Relaxed structures: PdAu

The outermost plane of Pd on both faces of a (11-20) film of PdAu was replaced by Ni, Ag or Pt. The film has 10 atoms in its cell. They relaxed, at the in-plane lattice that an earlier step gave it.

A (11-20) film of PdAu, about 7 Å thick ({110} on the underlying cubic axes), relaxed in PBE (VASP):
10
Lattice="4.9364 0.0012 0 -1.6723 4.6853 0 0 0 18.7445" pbc="T T F"
Au -0.836 2.343 6.536
Pd 2.468 0.001 6.647
Au 0 0 7.863
Pd 1.632 2.343 7.915
Pd 2.468 0.001 9.372
Au -0.836 2.343 9.372
Pd 1.632 2.343 10.829
Au 0 0 10.881
Pd 2.468 0.001 12.098
Au -0.836 2.343 12.209

A (11-20) film of PdAu, about 7 Å thick ({110} on the underlying cubic axes), with Ni for the outermost Pd, spin-polarized, relaxed in PBE (VASP):
10
Lattice="4.9364 0.0012 0 -1.6723 4.6853 0 0 0 18.677" pbc="T T F"
Au -0.836 2.343 6.496
Ni 2.468 0.001 6.842
Au 0 0 7.76
Pd 1.632 2.343 7.813
Pd 2.468 0.001 9.339
Au -0.836 2.343 9.339
Au 0 0 10.917
Pd 1.632 2.343 10.864
Ni 2.468 0.001 11.835
Au -0.836 2.343 12.181

A (11-20) film of PdAu, about 7 Å thick ({110} on the underlying cubic axes), with Ag for the outermost Pd, relaxed in PBE (VASP):
10
Lattice="4.9364 0.0012 0 -1.6723 4.6853 0 0 0 18.677" pbc="T T F"
Ag 2.468 0.001 6.433
Au -0.836 2.343 6.483
Au 0 0 7.826
Pd 1.632 2.343 7.873
Pd 2.468 0.001 9.339
Au -0.836 2.343 9.339
Pd 1.632 2.343 10.804
Au 0 0 10.851
Ag 2.468 0.001 12.244
Au -0.836 2.343 12.194

A (11-20) film of PdAu, about 7 Å thick ({110} on the underlying cubic axes), with Pt for the outermost Pd, relaxed in PBE (VASP):
10
Lattice="4.9364 0.0012 0 -1.6723 4.6853 0 0 0 18.677" pbc="T T F"
Au -0.836 2.343 6.461
Pt 2.468 0.001 6.679
Au 0 0 7.822
Pd 1.632 2.343 7.848
Pd 2.468 0.001 9.339
Au -0.836 2.343 9.339
Pd 1.632 2.343 10.829
Au 0 0 10.855
Pt 2.468 0.001 11.998
Au -0.836 2.343 12.216
